Relaxed structures: PbS

In PbS, a fraction x of the S atoms was replaced by Te. Every composition used one cell of 8 atoms with 4 of these sites, and the atoms and the lattice relaxed.

Pb4TeS3 (Pm-3m), unstable to distortion according to a learned potential, relaxed in r2SCAN (VASP):
{"group": "Pm-3m", "cell": {"a": 6.145}, "sites": [["Pb", "1a", 0, 0, 0], ["Pb", "3c", 0, 0.5, 0.5], ["S", "3d", 0, 0, 0.5], ["Te", "1b", 0.5, 0.5, 0.5]]}

Pb2TeS (P4/mmm), relaxed in LDA (GPAW):
{"group": "P4/mmm", "cell": {"a": 4.339, "c": 6.136}, "sites": [["Pb", "1a", 0, 0, 0], ["Pb", "1d", 0.5, 0.5, 0.5], ["S", "1c", 0.5, 0.5, 0], ["Te", "1b", 0, 0, 0.5]]}

Pb2TeS (P4/mmm), relaxed in r2SCAN+rVV10 (VASP):
{"group": "P4/mmm", "cell": {"a": 4.426, "c": 6.259}, "sites": [["Pb", "1a", 0, 0, 0], ["Pb", "1d", 0.5, 0.5, 0.5], ["S", "1c", 0.5, 0.5, 0], ["Te", "1b", 0, 0, 0.5]]}

Pb4Te3S (Pm-3m), unstable to distortion according to a learned potential, relaxed in r2SCAN (VASP):
{"group": "Pm-3m", "cell": {"a": 6.422}, "sites": [["Pb", "1b", 0.5, 0.5, 0.5], ["Pb", "3d", 0, 0, 0.5], ["S", "1a", 0, 0, 0], ["Te", "3c", 0, 0.5, 0.5]]}
